Crystal record: HfScIr2 (P42/mmc)

HfScIr2 was modelled from HfMnIr2 (Fm-3m) by replacing Mn by Sc, then rearranging the Sc and Hf atoms into a pattern of space group P42/mmc.

r2SCAN: meta-GGA DFT (our DFT code), gave the structure
HSE06: hybrid DFT (our DFT code), at the r2SCAN geometry
PBEsol: plane-wave DFT (our DFT code), relaxed for itself
MACE-MPA-0: machine-learned potential, relaxed for itself

Computing times, on virtual CPUs of a shared AMD EPYC server
Method | k-points | One run
r2SCAN (our DFT code) | 5×5×5 | 83 s on 1 CPU
r2SCAN (GPAW) | 5×5×5 | not given
PBEsol (our DFT code) | 5×5×5 | 50 s on 1 CPU
MS-B86bl (VASP) | 5×5×5 | not given
r2SCAN+rVV10 (our DFT code) | 5×5×5 | 40 s on 2 CPUs
HSE06 (our DFT code) | 5×5×5 | 77 s on 12 CPUs
MACE-MPA-0 | n/a | under 1 s on 1 CPU
One run is the wall time to compute the 16-atom cell from scratch, at fixed geometry with those k-points, plus any analysis of its bands, orbitals and charges, which differs between methods.

HSE06 tends to make a metal's bands too wide and its moments too large, so a GGA is often nearer to measurement. The density of states is a broadened average over interpolated bands, and can be 20% or more from the value at the Fermi level itself. The k-mesh alone can make changes of about 3% in the density of states, so its trend here is hardly resolved.

The crystal is tetragonal, P42/mmc (No. 131), with a = 6.464 Å, c = 6.549 Å. Its sites are Sc 2c (0, 1/2, 0), 2b (1/2, 1/2, 0); Hf 2a (0, 0, 0), 2d (1/2, 0, 0); Ir 8n (0.248, 0.248, 1/4).

Formation energy (eV/atom): r2SCAN gives −1.053, PBEsol gives −0.935, MACE-MPA-0 gives −0.985
Volume per atom (Å³): r2SCAN gives 17.10, PBEsol gives 16.76, MACE-MPA-0 gives 17.29
Density of states within 0.4 eV of E_F (states/eV per atom): r2SCAN gives 0.66, HSE06 gives 0.57, PBEsol gives 0.69

It has no band gap in r2SCAN. It has none in HSE06 either.

At 0 K, PBEsol finds it unstable against strain. In r2SCAN another ordering, of space group Fm-3m, lies 6 meV/atom lower.